Relaxed structures: YMnGeO5

One point defect at a time was put into YMnGeO5: Mn vacancy (site 1 of 2); Mn-on-Ge antisite; Y vacancy. The perfect cell has 32 atoms. Its lattice was held, and the atoms relaxed.

YMnGeO5 (P-1), spin-polarized, relaxed in r2SCAN:
{"group": "P-1", "cell": {"a": 5.497, "b": 5.688, "c": 6.859, "alpha": 107.22, "beta": 98.29, "gamma": 107.85}, "sites": [["Ge", "2i", 0.3056, 0.661, 0.7382], ["Mn", "1a", 0, 0, 0], ["Mn", "1b", 0, 0, 0.5], ["O", "2i", 0.0358, 0.6552, 0.8516], ["O", "2i", 0.0827, 0.9227, 0.2397], ["O", "2i", 0.287, 0.3444, 0.591], ["O", "2i", 0.328, 0.8609, 0.5876], ["O", "2i", 0.4287, 0.2522, 0.0423], ["Y", "2i", 0.3536, 0.6997, 0.2249]]}

A neutral Mn vacancy (site 1 of 2) in YMnGeO5 (P-1), 32-atom cell, spin-polarized, relaxed in r2SCAN:
{"group": "P-1", "cell": {"a": 6.588, "b": 7.503, "c": 8.148, "alpha": 70.43, "beta": 86.11, "gamma": 83.28}, "sites": [["Ge", "2i", 0.1235, 0.5481, 0.1926], ["Ge", "2i", 0.4025, 0.9487, 0.3235], ["Mn", "1h", 0.5, 0.5, 0.5], ["Mn", "2i", 0.2466, 0.7469, 0.7489], ["O", "2i", 0.0281, 0.3214, 0.2754], ["O", "2i", 0.0851, 0.2836, 0.8377], ["O", "2i", 0.1358, 0.9431, 0.7961], ["O", "2i", 0.2123, 0.9193, 0.4942], ["O", "2i", 0.2221, 0.5674, 0.3889], ["O", "2i", 0.2846, 0.5716, 0.0031], ["O", "2i", 0.3483, 0.9305, 0.1245], ["O", "2i", 0.3878, 0.5298, 0.701], ["O", "2i", 0.4125, 0.2444, 0.59], ["O", "2i", 0.4813, 0.181, 0.2466], ["Y", "2i", 0.074, 0.203, 0.5858], ["Y", "2i", 0.3918, 0.2654, 0.947]]}

A neutral Mn vacancy (site 1 of 2) in YMnGeO5 (P-1), 32-atom cell, spin-polarized, relaxed in PBEsol:
{"group": "P-1", "cell": {"a": 6.574, "b": 7.459, "c": 8.117, "alpha": 70.45, "beta": 86.21, "gamma": 83.41}, "sites": [["Ge", "2i", 0.1241, 0.5482, 0.1922], ["Ge", "2i", 0.402, 0.9492, 0.3233], ["Mn", "1h", 0.5, 0.5, 0.5], ["Mn", "2i", 0.2479, 0.7452, 0.7502], ["O", "2i", 0.0286, 0.3187, 0.2751], ["O", "2i", 0.0862, 0.2821, 0.8376], ["O", "2i", 0.1389, 0.944, 0.7957], ["O", "2i", 0.2108, 0.92, 0.4953], ["O", "2i", 0.2224, 0.5683, 0.3905], ["O", "2i", 0.2868, 0.5708, 0.0014], ["O", "2i", 0.3476, 0.9305, 0.1222], ["O", "2i", 0.3869, 0.531, 0.6998], ["O", "2i", 0.4106, 0.2449, 0.5901], ["O", "2i", 0.4789, 0.1852, 0.2445], ["Y", "2i", 0.0739, 0.2031, 0.5846], ["Y", "2i", 0.3919, 0.2645, 0.9463]]}

A neutral Mn-on-Ge antisite in YMnGeO5 (P-1), 32-atom cell, spin-polarized, relaxed in r2SCAN:
32
Lattice="3.7323 5.4288 0.0133 2.7598 -2.9471 -6.3238 -4.5012 2.439 -6.3382" pbc="T T T"
O 2.348 3.941 -11.078
O 0.588 2.044 -10.092
Mn 1.497 3.729 -9.458
O -1.294 -0.115 -8.92
O 3.451 2.717 -8.933
Ge 3.499 1.268 -7.986
Mn -1.886 1.356 -7.982
O 0.537 3.436 -7.856
Y 0.472 -0.776 -7.731
Y -1.256 4.737 -7.737
O 1.935 0.956 -7.247
O 0.181 6.404 -7.129
O -0.779 1.019 -6.581
O 4.61 1.145 -6.612
Mn -4.475 2.43 -6.322
Mn 0.944 2.453 -6.332
O -2.508 3.592 -6.091
O 2.878 3.65 -6.043
O 1.818 -1.438 -5.401
O 0.092 3.972 -5.356
Y 1.469 5.73 -4.959
Y 3.196 0.335 -4.899
O 1.299 1.487 -4.816
Ge 3.97 3.677 -4.658
Ge -1.488 3.644 -4.649
O -1.28 2.167 -3.69
O 4.025 2.233 -3.688
O 3.36 5.047 -3.741
Mn 0.516 1.215 -3.158
O 2.116 0.354 -2.759
O 1.337 2.858 -2.61
O -0.315 1.004 -1.539

A neutral Mn-on-Ge antisite in YMnGeO5 (P-1), 32-atom cell, spin-polarized, relaxed in PBEsol:
32
Lattice="3.7257 5.4166 0.0038 2.7464 -2.9236 -6.2883 -4.4828 2.4373 -6.3123" pbc="T T T"
O 2.335 3.943 -11.041
O 0.573 2.069 -10.014
Mn 1.504 3.727 -9.419
O -1.3 -0.129 -8.876
O 3.448 2.741 -8.911
Mn -1.904 1.328 -7.987
Ge 3.51 1.29 -7.951
O 0.573 3.448 -7.822
Y 0.483 -0.759 -7.685
Y -1.241 4.705 -7.689
O 1.941 0.961 -7.194
O 0.212 6.405 -7.122
O -0.761 1.073 -6.585
O 4.62 1.17 -6.561
Mn -4.462 2.431 -6.297
Mn 0.944 2.449 -6.305
O -2.537 3.631 -6.055
O 2.849 3.676 -6.039
O 1.801 -1.417 -5.377
O 0.093 3.982 -5.363
Y 1.486 5.735 -4.966
Y 3.186 0.337 -4.889
O 1.297 1.498 -4.797
Ge -1.484 3.647 -4.623
Ge 3.943 3.668 -4.637
O -1.281 2.162 -3.664
O 4.001 2.213 -3.664
O 3.329 5.049 -3.727
Mn 0.52 1.212 -3.138
O 2.104 0.334 -2.732
O 1.368 2.842 -2.596
O -0.314 0.998 -1.524

A neutral Y vacancy in YMnGeO5 (P-1), 32-atom cell, spin-polarized, relaxed in r2SCAN:
31
Lattice="3.7323 5.4288 0.0133 2.7598 -2.9471 -6.3238 -4.5012 2.439 -6.3382" pbc="T T T"
O 2.247 3.956 -11.113
O 0.745 1.96 -9.882
Mn 1.421 3.685 -9.471
O 3.414 2.79 -8.927
O -1.333 -0.108 -8.84
O -2.201 2.827 -8.85
Ge -1.883 1.336 -8.022
Ge 3.588 1.343 -7.928
Y 0.634 -0.718 -7.761
O 0.655 3.467 -7.82
Y -1.258 4.645 -7.705
O 1.992 1.085 -7.232
O 0.365 6.378 -7.08
O 5.001 1.295 -6.826
O -0.648 1.29 -6.683
Mn 0.987 2.455 -6.305
O -2.759 3.423 -6.046
O 2.564 3.59 -5.947
O 1.521 -1.657 -5.734
O -0.121 3.94 -5.509
Y 1.41 5.706 -4.912
O 1.219 1.588 -4.807
Ge 3.863 3.526 -4.67
Ge -1.674 3.624 -4.649
O 3.374 5.031 -3.886
O -1.378 2.138 -3.712
O 4.237 2.363 -3.445
Mn 0.574 1.196 -3.212
O 1.329 2.895 -2.549
O -0.265 0.939 -1.591
Mn 3.727 5.416 -0.026

A neutral Y vacancy in YMnGeO5 (P-1), 32-atom cell, spin-polarized, relaxed in PBEsol:
31
Lattice="3.7257 5.4166 0.0038 2.7464 -2.9236 -6.2883 -4.4828 2.4373 -6.3123" pbc="T T T"
O 2.235 3.98 -11.062
O 0.728 1.987 -9.822
O -0.239 4.79 -9.73
Mn 1.436 3.687 -9.428
O 3.386 2.81 -8.906
O -1.312 -0.107 -8.805
O -2.188 2.841 -8.835
Ge -1.873 1.348 -7.991
Ge 3.576 1.36 -7.892
O 0.668 3.469 -7.79
Y 0.632 -0.704 -7.72
Y -1.246 4.641 -7.666
O 1.977 1.081 -7.188
O 0.369 6.357 -7.051
O 4.995 1.302 -6.784
O -0.638 1.293 -6.641
Mn 0.983 2.463 -6.281
O -2.744 3.413 -6.045
O 2.554 3.585 -5.938
O 1.522 -1.628 -5.715
O -0.116 3.962 -5.502
Y 1.416 5.707 -4.91
O 1.157 1.627 -4.775
Ge 3.859 3.52 -4.65
Ge -1.666 3.62 -4.629
O 3.356 5.033 -3.874
O -1.377 2.128 -3.685
Mn 0.578 1.194 -3.194
O 1.345 2.879 -2.542
O -0.258 0.927 -1.592
Mn 3.728 5.401 -0.039
